Relaxed structures: Ge3Si3N8

One point defect at a time was put into Ge3Si3N8: Si vacancy (site 2 of 2); Ge-on-Si antisite (site 2 of 2). The perfect cell has 28 atoms. Its lattice was held, and the atoms relaxed.

A neutral Si vacancy (site 2 of 2) in Ge3Si3N8 (C2), 28-atom cell, spin-polarized, relaxed in PBEsol (Quantum ESPRESSO):
27
Lattice="4.6457 0 4.6578 0 6.641 0 -4.7232 0 4.7354" pbc="T T T"
Si 0 5.86 0
N -0.823 0.218 1.138
N -1.143 3.024 1.469
Ge 0.659 3.371 1.747
Ge 2.323 0.795 2.329
Ge -2.362 4.056 2.368
Ge -0.634 0.022 2.973
N 1.165 6.442 3.374
N 1.078 3.526 3.489
N 3.139 1.87 3.582
N -1.417 5.091 3.567
N -1.31 1.526 3.703
N 3.471 4.868 3.89
Si -2.975 1.616 4.092
Si 1.746 4.966 4.13
Si 2.898 1.616 5.301
Si -1.824 4.966 5.263
N -3.549 4.868 5.503
N 1.233 1.526 5.69
N -3.216 1.87 5.812
N 1.34 5.091 5.826
N -1.156 3.526 5.904
N -1.243 6.442 6.019
Ge 0.557 0.022 6.42
Ge -0.737 3.371 7.646
N 1.065 3.024 7.924
N 0.745 0.218 8.255

A neutral Ge-on-Si antisite (site 2 of 2) in Ge3Si3N8 (C2), 28-atom cell, relaxed in PBEsol (Quantum ESPRESSO):
28
Lattice="4.6457 0 4.6578 0 6.641 0 -4.7232 0 4.7354" pbc="T T T"
Si 0 5.867 0
N -0.909 0.202 1.129
N -1.174 3.054 1.405
Ge 0.612 3.351 1.709
Ge 2.323 0.789 2.329
Ge -2.362 4.067 2.368
Ge -0.636 6.628 2.949
N 1.152 6.398 3.294
N 0.94 3.579 3.511
N 3.196 1.833 3.557
N -1.486 5.128 3.584
N -1.271 1.493 3.805
N 3.471 4.879 3.83
Si -2.974 1.634 4.142
Si 1.75 4.995 4.115
Ge -0.039 2.547 4.697
Si 2.896 1.634 5.251
Si -1.828 4.995 5.278
N 1.193 1.493 5.589
N -3.549 4.879 5.563
N -3.273 1.833 5.836
N 1.409 5.128 5.809
N -1.017 3.579 5.882
N -1.23 6.398 6.099
Ge 0.558 6.628 6.444
Ge -0.69 3.351 7.685
N 1.097 3.054 7.989
N 0.831 0.202 8.264
